Crystal record: La2YLuAs4 (P2/m)

This crystal was modelled from La2YScAs4 (P2/m) by replacing Sc by Lu.

We optimised the atoms and lattice with plane-wave r2SCAN in VASP, keeping the symmetry. For comparison we relaxed it with PBEsol (VASP) and the machine-learned potential PET-OMat-S.

Computing times, on virtual CPUs of a shared AMD EPYC server
Method | k-points | One run
r2SCAN (VASP) | 6×10×6 | not given
r2SCAN (GPAW) | 6×10×6 | 55 min on 8 CPUs
PBEsol (VASP) | 6×10×6 | not given
HSE06 (VASP) | 6×8×6 | not given
PET-OMat-S | n/a | under 1 s on 1 CPU
One run is the wall time to compute the 8-atom cell from scratch, at fixed geometry with those k-points, plus any analysis of its bands, orbitals and charges, which differs between methods. HSE06 (VASP) takes its exact exchange from every second k-point along each axis.

The density of states is a broadened average over interpolated bands, and can be 20% or more from the value at the Fermi level itself.

Property | Method and value
Formation energy (eV/atom) | r2SCAN gives −1.797, PBEsol gives −1.515, PET-OMat-S gives −1.518
Volume per atom (Å³) | r2SCAN gives 26.70, PBEsol gives 25.67, PET-OMat-S gives 26.78
Bulk modulus (GPa) | PET-OMat-S gives 69
Density of states at E_F (states/eV per atom) | r2SCAN gives 0.06, PBEsol gives 0.12

It has no band gap in r2SCAN. It has none in HSE06 either.

At 0 K, PET-OMat-S finds no imaginary vibration in a supercell of 16 atoms.

The crystal is monoclinic (P2/m). Its primitive cell in fractional coordinates:
a, b, c = 7.313, 4.23, 7.326 Å; α, β, γ = 90°, 109.51°, 90°
Lu 0.5 0 0.5
As 0.2652 0 0.7525
As 0.7348 0 0.2475
As 0.2671 0.5 0.2582
As 0.7329 0.5 0.7418
Y 0.5 0.5 0
La 0 0 0
La 0 0.5 0.5